Relaxed structures: InScGaAlO6

In InScGaAlO6, one In atom in 4 was replaced by Mg, Er or Pb. All runs used one cell of 40 atoms, in which the atoms and the lattice relaxed.

Mg substituting for In in InScGaAlO6 (R3), 1 in 4, spin-polarized, relaxed in PBEsol (VASP):
{"group": "R3", "cell": {"a": 10.214, "c": 13.929}, "sites": [["Al", "3a", 0, 0, 0.843], ["Al", "9b", 0.1669, 0.3362, 0.1809], ["Ga", "3a", 0, 0, 0.1469], ["Ga", "9b", 0.0006, 0.5002, 0.1492], ["In", "9b", 0.002, 0.5009, 0.6351], ["Mg", "3a", 0, 0, 0.6368], ["O", "9b", 0.005, 0.6928, 0.58], ["O", "9b", 0.0061, 0.1877, 0.581], ["O", "9b", 0.0165, 0.834, 0.0908], ["O", "9b", 0.0188, 0.3362, 0.0914], ["O", "9b", 0.0216, 0.162, 0.2473], ["O", "9b", 0.1523, 0.1447, 0.7556], ["O", "9b", 0.1632, 0.6822, 0.0902], ["O", "9b", 0.172, 0.0274, 0.9131], ["Sc", "3a", 0, 0, 0.358], ["Sc", "9b", 0.0081, 0.5038, 0.3572]]}

Pb substituting for In in InScGaAlO6 (R3), 1 in 4, spin-polarized, relaxed in PBEsol (VASP):
{"group": "R3", "cell": {"a": 10.304, "c": 14.006}, "sites": [["Al", "3a", 0, 0, 0.8463], ["Al", "9b", 0.0039, 0.502, 0.8454], ["Ga", "3a", 0, 0, 0.1491], ["Ga", "9b", 0.167, 0.3353, 0.4818], ["In", "9b", 0.0007, 0.4995, 0.6333], ["O", "9b", 0.0037, 0.6935, 0.5816], ["O", "9b", 0.0062, 0.2094, 0.5796], ["O", "9b", 0.0182, 0.3353, 0.0891], ["O", "9b", 0.0193, 0.8373, 0.0911], ["O", "9b", 0.0194, 0.1587, 0.2465], ["O", "9b", 0.1523, 0.1521, 0.7605], ["O", "9b", 0.1651, 0.6821, 0.0931], ["O", "9b", 0.1699, 0.0266, 0.9142], ["Pb", "3a", 0, 0, 0.6235], ["Sc", "3a", 0, 0, 0.3579], ["Sc", "9b", 0.1669, 0.8313, 0.6917]]}
